Relaxed structures: Co3ZnN

In Co3ZnN, the spins of the Co atoms were started parallel, alternating in sign from one plane of Co to the next, or absent. Indices refer to the conventional cell of the ordered crystal (Pm-3m). The atoms, the lattice and the sizes of the moments relaxed in each state.

Co3ZnN (Pm-3m), spins ferromagnetic, relaxed in PBE (Quantum ESPRESSO):
{"group": "Pm-3m", "cell": {"a": 3.741}, "sites": [["Co", "3c", 0, 0.5, 0.5], ["N", "1b", 0.5, 0.5, 0.5], ["Zn", "1a", 0, 0, 0]]}

Co3ZnN (started in Pm-3m), spins alternating (111) planes, relaxed in PBE (Quantum ESPRESSO):
{"group": "R-3m", "cell": {"a": 5.28, "c": 6.41}, "sites": [["Co", "9e", 0, 0.5, 0], ["N", "3b", 0, 0, 0.5], ["Zn", "3a", 0, 0, 0]]}

Co3ZnN (Pm-3m), no spin, relaxed in PBE (Quantum ESPRESSO):
{"group": "Pm-3m", "cell": {"a": 3.718}, "sites": [["Co", "3c", 0, 0.5, 0.5], ["N", "1b", 0.5, 0.5, 0.5], ["Zn", "1a", 0, 0, 0]]}
